Relaxed structures: MoSi2C3

One point defect at a time was put into MoSi2C3: C vacancy (next to 4 Si); C vacancy (next to 3 Mo and 1 Si). The perfect cell has 48 atoms. Its lattice was held, and the atoms relaxed.

MoSi2C3 (P63mc), relaxed in SOGGA (VASP):
{"group": "P6_3mc", "cell": {"a": 3.08, "c": 16.1}, "sites": [["C", "2a", 0, 0, 0.1348], ["C", "2b", "1/3", "2/3", 0.2911], ["C", "2b", "1/3", "2/3", 0.9466], ["Mo", "2a", 0, 0, 0.0045], ["Si", "2b", "1/3", "2/3", 0.1717], ["Si", "2b", "1/3", "2/3", 0.8283]]}

A neutral C vacancy (next to 4 Si) in MoSi2C3 (P63mc), 48-atom cell, relaxed in r2SCAN (our DFT code):
{"group": "P3m1", "cell": {"a": 6.194, "c": 16.146}, "sites": [["C", "1a", 0, 0, 0.0614], ["C", "1b", "1/3", "2/3", 0.3655], ["C", "1b", "1/3", "2/3", 0.8619], ["C", "1c", "2/3", "1/3", 0.2081], ["C", "1c", "2/3", "1/3", 0.5539], ["C", "3d", 0.0063, 0.5032, 0.0536], ["C", "3d", 0.1633, 0.3265, 0.5517], ["C", "3d", 0.1675, 0.335, 0.2096], ["C", "3d", 0.334, 0.167, 0.3634], ["C", "3d", 0.3412, 0.1706, 0.8623], ["C", "3d", 0.5009, 0.0017, 0.7077], ["Mo", "1b", "1/3", "2/3", 0.4966], ["Mo", "1b", "1/3", "2/3", 0.9943], ["Mo", "3d", 0.3271, 0.1635, 0.9968], ["Mo", "3d", 0.3384, 0.1692, 0.4942], ["Si", "1a", 0, 0, 0.1753], ["Si", "1a", 0, 0, 0.8671], ["Si", "1c", "2/3", "1/3", 0.3267], ["Si", "1c", "2/3", "1/3", 0.67], ["Si", "3d", 0.0003, 0.5002, 0.1715], ["Si", "3d", 0.0019, 0.501, 0.8263], ["Si", "3d", 0.1674, 0.3347, 0.3282], ["Si", "3d", 0.1709, 0.3418, 0.6664]]}

A neutral C vacancy (next to 4 Si) in MoSi2C3 (P63mc), 48-atom cell, relaxed in PBEsol (our DFT code):
{"group": "P3m1", "cell": {"a": 6.173, "c": 16.122}, "sites": [["C", "1a", 0, 0, 0.0605], ["C", "1b", "1/3", "2/3", 0.3662], ["C", "1b", "1/3", "2/3", 0.8626], ["C", "1c", "2/3", "1/3", 0.2082], ["C", "1c", "2/3", "1/3", 0.5532], ["C", "3d", 0.0053, 0.5026, 0.0534], ["C", "3d", 0.1631, 0.3262, 0.5519], ["C", "3d", 0.1675, 0.3351, 0.2096], ["C", "3d", 0.3339, 0.167, 0.3639], ["C", "3d", 0.3418, 0.1709, 0.863], ["C", "3d", 0.5009, 0.0017, 0.7079], ["Mo", "1b", "1/3", "2/3", 0.4965], ["Mo", "1b", "1/3", "2/3", 0.9939], ["Mo", "3d", 0.3281, 0.164, 0.9962], ["Mo", "3d", 0.3372, 0.1686, 0.4936], ["Si", "1a", 0, 0, 0.175], ["Si", "1a", 0, 0, 0.866], ["Si", "1c", "2/3", "1/3", 0.3268], ["Si", "1c", "2/3", "1/3", 0.6697], ["Si", "3d", 0.0002, 0.5001, 0.1714], ["Si", "3d", 0.002, 0.501, 0.8264], ["Si", "3d", 0.1674, 0.3348, 0.3283], ["Si", "3d", 0.1699, 0.3398, 0.6669]]}

A neutral C vacancy (next to 4 Si) in MoSi2C3 (P63mc), 48-atom cell, relaxed in SOGGA (VASP):
{"group": "P3m1", "cell": {"a": 6.161, "c": 16.1}, "sites": [["C", "1a", 0, 0, 0.0605], ["C", "1b", "1/3", "2/3", 0.3665], ["C", "1b", "1/3", "2/3", 0.8627], ["C", "1c", "2/3", "1/3", 0.2082], ["C", "1c", "2/3", "1/3", 0.5534], ["C", "3d", 0.0053, 0.5026, 0.0534], ["C", "3d", 0.1629, 0.3258, 0.5519], ["C", "3d", 0.1676, 0.3351, 0.2097], ["C", "3d", 0.334, 0.167, 0.364], ["C", "3d", 0.3421, 0.171, 0.863], ["C", "3d", 0.5008, 0.0017, 0.7079], ["Mo", "1b", "1/3", "2/3", 0.4965], ["Mo", "1b", "1/3", "2/3", 0.9936], ["Mo", "3d", 0.3281, 0.164, 0.996], ["Mo", "3d", 0.3376, 0.1688, 0.4935], ["Si", "1a", 0, 0, 0.1751], ["Si", "1a", 0, 0, 0.866], ["Si", "1c", "2/3", "1/3", 0.3268], ["Si", "1c", "2/3", "1/3", 0.6698], ["Si", "3d", 0.0002, 0.5001, 0.1713], ["Si", "3d", 0.002, 0.501, 0.8263], ["Si", "3d", 0.1674, 0.3349, 0.3283], ["Si", "3d", 0.1693, 0.3387, 0.667]]}

A neutral C vacancy (next to 3 Mo and 1 Si) in MoSi2C3 (P63mc), 48-atom cell, relaxed in r2SCAN (our DFT code):
{"group": "P3m1", "cell": {"a": 6.194, "c": 16.146}, "sites": [["C", "1a", 0, 0, 0.3681], ["C", "1a", 0, 0, 0.8642], ["C", "1b", "1/3", "2/3", 0.2096], ["C", "1c", "2/3", "1/3", 0.0541], ["C", "1c", "2/3", "1/3", 0.7078], ["C", "3d", 0.1662, 0.3323, 0.0539], ["C", "3d", 0.1671, 0.3341, 0.7075], ["C", "3d", 0.3331, 0.1665, 0.2102], ["C", "3d", 0.344, 0.172, 0.5522], ["C", "3d", 0.5, 0.0001, 0.8646], ["C", "3d", 0.5003, 0.0005, 0.3659], ["Mo", "1a", 0, 0, 0.5014], ["Mo", "1a", 0, 0, 0.9959], ["Mo", "3d", 0.0004, 0.5002, 0.9962], ["Mo", "3d", 0.0377, 0.5189, 0.495], ["Si", "1b", "1/3", "2/3", 0.3297], ["Si", "1b", "1/3", "2/3", 0.6656], ["Si", "1c", "2/3", "1/3", 0.1729], ["Si", "1c", "2/3", "1/3", 0.827], ["Si", "3d", 0.1667, 0.3334, 0.1726], ["Si", "3d", 0.1671, 0.3342, 0.8266], ["Si", "3d", 0.3322, 0.1661, 0.3302], ["Si", "3d", 0.3325, 0.1662, 0.67]]}

A neutral C vacancy (next to 3 Mo and 1 Si) in MoSi2C3 (P63mc), 48-atom cell, relaxed in PBEsol (our DFT code):
{"group": "P3m1", "cell": {"a": 6.173, "c": 16.122}, "sites": [["C", "1a", 0, 0, 0.2099], ["C", "1b", "1/3", "2/3", 0.0538], ["C", "1b", "1/3", "2/3", 0.7077], ["C", "1c", "2/3", "1/3", 0.3691], ["C", "1c", "2/3", "1/3", 0.8646], ["C", "3d", 0.0118, 0.5059, 0.5516], ["C", "3d", 0.1667, 0.3334, 0.8651], ["C", "3d", 0.1669, 0.3339, 0.367], ["C", "3d", 0.3318, 0.1659, 0.7072], ["C", "3d", 0.3345, 0.1673, 0.0537], ["C", "3d", 0.5001, 0.0003, 0.2106], ["Mo", "1c", "2/3", "1/3", 0.5002], ["Mo", "1c", "2/3", "1/3", 0.9953], ["Mo", "3d", 0.1482, 0.2964, 0.4956], ["Mo", "3d", 0.1664, 0.3329, 0.9957], ["Si", "1a", 0, 0, 0.3301], ["Si", "1a", 0, 0, 0.6637], ["Si", "1b", "1/3", "2/3", 0.1729], ["Si", "1b", "1/3", "2/3", 0.8269], ["Si", "3d", 0.3324, 0.1662, 0.8263], ["Si", "3d", 0.3333, 0.1666, 0.1727], ["Si", "3d", 0.5002, 0.0005, 0.3306], ["Si", "3d", 0.5005, 0.0009, 0.6697]]}

A neutral C vacancy (next to 3 Mo and 1 Si) in MoSi2C3 (P63mc), 48-atom cell, relaxed in SOGGA (VASP):
{"group": "P3m1", "cell": {"a": 6.161, "c": 16.1}, "sites": [["C", "1a", 0, 0, 0.3695], ["C", "1a", 0, 0, 0.8645], ["C", "1b", "1/3", "2/3", 0.2102], ["C", "1c", "2/3", "1/3", 0.0538], ["C", "1c", "2/3", "1/3", 0.7077], ["C", "3d", 0.166, 0.3321, 0.0538], ["C", "3d", 0.1676, 0.3352, 0.707], ["C", "3d", 0.333, 0.1665, 0.2107], ["C", "3d", 0.3457, 0.1729, 0.5515], ["C", "3d", 0.5, 0, 0.8653], ["C", "3d", 0.5004, 0.0007, 0.3673], ["Mo", "1a", 0, 0, 0.5002], ["Mo", "1a", 0, 0, 0.9949], ["Mo", "3d", 0.0009, 0.5005, 0.9956], ["Mo", "3d", 0.0364, 0.5182, 0.4956], ["Si", "1b", "1/3", "2/3", 0.3304], ["Si", "1b", "1/3", "2/3", 0.6628], ["Si", "1c", "2/3", "1/3", 0.1729], ["Si", "1c", "2/3", "1/3", 0.8269], ["Si", "3d", 0.1667, 0.3334, 0.1727], ["Si", "3d", 0.1672, 0.3344, 0.8262], ["Si", "3d", 0.3323, 0.1661, 0.6696], ["Si", "3d", 0.333, 0.1665, 0.3306]]}
